Na2Ni4Zn2O7 (P42nm)

The starting structure is that of K2Zn6O7 (P42nm), with the Zn on one of its sites replaced by Ni, and K replaced by Na.

Method
VASP relaxed the atoms and the lattice in PBE+U, with PBE PAW potentials (O, Na_pv, Ni_pv, Zn), a 520 eV cutoff, Gaussian smearing of 0.05 eV, U = 6.2 eV on Ni d and 2×2×7 k-points along the computed cell's own vectors. r2SCAN was run once at that geometry, with no U, from the same starting spins. The spins are collinear and spin–orbit coupling is left out, so no moment has an orbital part. An atom's moment is the part within a sphere round it, so the atoms' moments needn't add up to the cell's. In a test, such moments on V to Ni lay typically 0.2 to 0.4 μB from measured ordered moments. In a test, a search of spin orders like the one below ended with antiparallel spins for three in four known antiferromagnets, and with parallel ones for seven in eight ferromagnets.

Computing times, on virtual CPUs of a shared Intel Xeon server
Method | k-points | Work | Runs | Total CPU time
PBE+U (VASP) | 2×2×7 | 1 cell of 30 atoms, relaxed | 24 | 55 h
r2SCAN (VASP) | 2×2×7 | 1 cell of 30 atoms, fixed geometry | 1 | 2.4 h
A total includes any relaxation, mostly from another method's geometry, and further runs for band edges, spin states, other properties or references, whose cells and meshes can differ.

A machine-learned potential finds that the relaxed structure, once disturbed, distorts and gains about 42 meV per atom or more. The atoms moved far, or the cell changed much in shape, as it relaxed. So its bonds may not be those of the starting structure. The PBE+U formation energy is against the pure elements, each relaxed by the same method but with no U on Ni. It includes the fitted corrections of Wang et al. (2021) that the Materials Project uses: −0.687 eV for each O and −2.541 eV for each Ni. In a test on known compounds, such values lay typically 0.05 eV per atom from measured enthalpies, and over 0.18 in one case of ten. It doesn't show whether the crystal is stable against other compounds.

Results
Net spin moment of the 30-atom cell: PBE+U gives 0.00 μB, r2SCAN gives 0.00 μB
Formation energy: PBE+U gives −1.309 eV/atom
Volume: PBE+U gives 11.88 Å³ per atom

In PBE+U the state given has antiparallel spins that cancel, and a gap at the computed k-points. Its spins started with sizes of 3 μB on Ni. The crystal was first relaxed from a start with parallel spins, and two other patterns of signs were then tried at that geometry. The lower lay 62 meV per atom of Ni below the first state, so it was relaxed in its turn and is the one given. The first had parallel spins, with a net moment of 16.00 μB for this cell. An order that wasn't tried may lie lower. The relaxation kept the symmetry of the atoms and their starting spins. Any distortions of under 0.02 Å were then averaged out.

Structure
The crystal is tetragonal (P42nm). Its 30-atom cell in fractional coordinates:
a, b, c = 10.749, 10.749, 3.085 Å; α, β, γ = 90°, 90°, 90°
O 0.9705 0.2934 0.4686
O 0.2066 0.4705 0.9686
O 0.2934 0.9705 0.4686
O 0.7934 0.5295 0.9686
O 0.6892 0.3108 0.5147
O 0.5 0.5 0.3626
O 0.1892 0.1892 0.0147
O 0.3108 0.6892 0.5147
O 0.8108 0.8108 0.0147
O 0.0295 0.7066 0.4686
O 0.5295 0.7934 0.9686
O 0 0 0.8626
O 0.7066 0.0295 0.4686
O 0.4705 0.2066 0.9686
Na 0.339 0.339 0.4582
Na 0.839 0.161 0.9582
Na 0.661 0.661 0.4582
Na 0.161 0.839 0.9582
Ni 0.5815 0.1624 0.4697
Ni 0.0815 0.3376 0.9697
Ni 0.1624 0.5815 0.4697
Ni 0.9185 0.6624 0.9697
Ni 0.3376 0.0815 0.9697
Ni 0.4185 0.8376 0.4697
Ni 0.6624 0.9185 0.9697
Ni 0.8376 0.4185 0.4697
Zn 0.8999 0.8999 0.4758
Zn 0.6001 0.3999 0.9758
Zn 0.1001 0.1001 0.4758
Zn 0.3999 0.6001 0.9758

Spin moments in μB, in the same order of atoms:
PBE+U: 0.03 −0.03 −0.03 −0.03 0.00 0.00 0.00 0.00 0.00 0.03 0.03 0.00 −0.03 0.03 0.00 0.00 0.00 0.00 1.75 1.75 −1.75 1.75 −1.75 1.75 −1.75 −1.75 0.00 0.00 0.00 0.00
r2SCAN: 0.07 −0.07 −0.07 −0.07 0.00 0.00 0.00 0.00 0.00 0.07 0.07 0.00 −0.07 0.07 0.00 0.00 0.00 0.00 1.56 1.56 −1.56 1.56 −1.56 1.56 −1.56 −1.56 0.00 0.00 0.00 0.00